Relaxed structures: SnGeSi2O8

In SnGeSi2O8, every Ge atom was replaced by Ti or Hf. Each began in the structure of SnGeSi2O8, and the atoms and the lattice relaxed within its symmetry.

SnGeSi2O8 (Pmmm), relaxed in PBE (CP2K):
{"group": "Pmmm", "cell": {"a": 2.902, "b": 6.289, "c": 6.376}, "sites": [["Ge", "1g", 0, 0.5, 0.5], ["O", "2m", 0, 0.2802, 0], ["O", "2n", 0, 0.1819, 0.5], ["O", "2s", 0.5, 0, 0.1905], ["O", "2t", 0.5, 0.5, 0.3162], ["Si", "1a", 0, 0, 0], ["Si", "1d", 0.5, 0, 0.5], ["Sn", "1f", 0.5, 0.5, 0]]}

TiSnSi2O8 (Pmmm), unstable to distortion according to a learned potential, relaxed in PBEsol (VASP):
{"group": "Pmmm", "cell": {"a": 2.882, "b": 6.301, "c": 6.372}, "sites": [["O", "2m", 0, 0.279, 0], ["O", "2n", 0, 0.181, 0.5], ["O", "2s", 0.5, 0, 0.1912], ["O", "2t", 0.5, 0.5, 0.3107], ["Si", "1a", 0, 0, 0], ["Si", "1d", 0.5, 0, 0.5], ["Sn", "1f", 0.5, 0.5, 0], ["Ti", "1g", 0, 0.5, 0.5]]}

HfSnSi2O8 (Pmmm), unstable to distortion according to a learned potential, relaxed in PBEsol (VASP):
{"group": "Pmmm", "cell": {"a": 2.955, "b": 6.397, "c": 6.504}, "sites": [["Hf", "1g", 0, 0.5, 0.5], ["O", "2m", 0, 0.2794, 0], ["O", "2n", 0, 0.1753, 0.5], ["O", "2s", 0.5, 0, 0.1898], ["O", "2t", 0.5, 0.5, 0.2999], ["Si", "1a", 0, 0, 0], ["Si", "1d", 0.5, 0, 0.5], ["Sn", "1f", 0.5, 0.5, 0]]}

HfSnSi2O8 (Pmmm), unstable to distortion according to a learned potential, relaxed in PBE (CP2K):
{"group": "Pmmm", "cell": {"a": 2.985, "b": 6.447, "c": 6.548}, "sites": [["Hf", "1g", 0, 0.5, 0.5], ["O", "2m", 0, 0.2799, 0], ["O", "2n", 0, 0.1754, 0.5], ["O", "2s", 0.5, 0, 0.1886], ["O", "2t", 0.5, 0.5, 0.3026], ["Si", "1a", 0, 0, 0], ["Si", "1d", 0.5, 0, 0.5], ["Sn", "1f", 0.5, 0.5, 0]]}

HfSnSi2O8 (Pmmm), held on the lattice of SnGeSi2O8, relaxed in PBEsol (VASP):
{"group": "Pmmm", "cell": {"a": 2.869, "b": 6.231, "c": 6.3}, "sites": [["Hf", "1g", 0, 0.5, 0.5], ["O", "2m", 0, 0.2767, 0], ["O", "2n", 0, 0.1761, 0.5], ["O", "2s", 0.5, 0, 0.194], ["O", "2t", 0.5, 0.5, 0.2977], ["Si", "1a", 0, 0, 0], ["Si", "1d", 0.5, 0, 0.5], ["Sn", "1f", 0.5, 0.5, 0]]}

HfSnSi2O8 (Pmmm), held on the lattice of SnGeSi2O8, relaxed in PBE (CP2K):
{"group": "Pmmm", "cell": {"a": 2.902, "b": 6.29, "c": 6.376}, "sites": [["Hf", "1g", 0, 0.5, 0.5], ["O", "2m", 0, 0.2778, 0], ["O", "2n", 0, 0.1761, 0.5], ["O", "2s", 0.5, 0, 0.1921], ["O", "2t", 0.5, 0.5, 0.3], ["Si", "1a", 0, 0, 0], ["Si", "1d", 0.5, 0, 0.5], ["Sn", "1f", 0.5, 0.5, 0]]}
